Magnetic moments of Eu3Ni6Ga2 (Im-3m)

The starting structure is that of Y3Ni6Ga2 (Im-3m), with Y replaced by Eu.

VASP relaxed the atoms and the lattice in PBE+U, with PBE PAW potentials (Ni_pv, Ga_d, Eu), a 520 eV cutoff, Gaussian smearing of 0.1 eV, U = 6 eV on Eu f and 4×4×4 k-points along the computed cell's own vectors. The spins are collinear and spin–orbit coupling is left out, so no moment has an orbital part. An atom's moment is the part within a sphere round it, so the atoms' moments needn't add up to the cell's. In a test, a search of spin orders like the one below ended with antiparallel spins for three in four known antiferromagnets, and with parallel ones for seven in eight ferromagnets.

Computing times, on virtual CPUs of a shared Intel Xeon server
Method | k-points | Work | Runs | Total CPU time
PBE+U (VASP) | 4×4×4 | 1 cell of 22 atoms, relaxed | 4 | 29 h
A total includes any relaxation, mostly from another method's geometry, and further runs for band edges, spin states, other properties or references, whose cells and meshes can differ.

The PBE+U formation energy is against the pure elements, each relaxed by the same method, and has no fitted corrections. In a test on known compounds, such values lay typically 0.05 eV per atom from measured enthalpies, and over 0.18 in one case of ten. It doesn't show whether the crystal is stable against other compounds.

Property | Method and value
Net spin moment of the 22-atom cell | PBE+U gives 43.11 μB
Formation energy | PBE+U gives −0.260 eV/atom
Volume | PBE+U gives 17.09 Å³ per atom

In PBE+U the state given has parallel spins, and no gap or one of under 0.1 eV. Its spins started with sizes of 1.5 μB on Ni and 7 μB on Eu. The crystal was first relaxed from a start with the spin of Eu opposed to those of the 3d metals, and two other patterns of signs were then tried at that geometry. The first state is the one given. The nearest other had antiparallel spins that cancel, and lay 22 meV per atom of Eu above it. An order that wasn't tried may lie lower. The relaxation kept the symmetry of the atoms and their starting spins. Any distortions of under 0.02 Å were then averaged out.

The crystal is cubic, Im-3m (No. 229), with a = 9.093 Å. These and the sites are of the conventional cell, and the computed one has 22 atoms.

Element | Site | Position | Spin moment in PBE+U (μB)
Ni | 24h | 0, 0.3332, 0.3332 | −0.04
Ga | 8c | 1/4, 1/4, 1/4 | 0.01
Eu | 12e | 0, 0, 0.2889 | 6.74